Relaxed structures: AlBN2

Hydrostatic pressure was applied to AlBN2. The atoms and the lattice relaxed at each pressure.

AlBN2 (P3m1), at 16 GPa, relaxed in PBEsol (Quantum ESPRESSO):
{"group": "P3m1", "cell": {"a": 2.791, "c": 4.601}, "sites": [["Al", "1c", "2/3", "1/3", 0.5019], ["B", "1a", 0, 0, 0.9877], ["N", "1a", 0, 0, 0.6618], ["N", "1c", "2/3", "1/3", 0.0986]]}
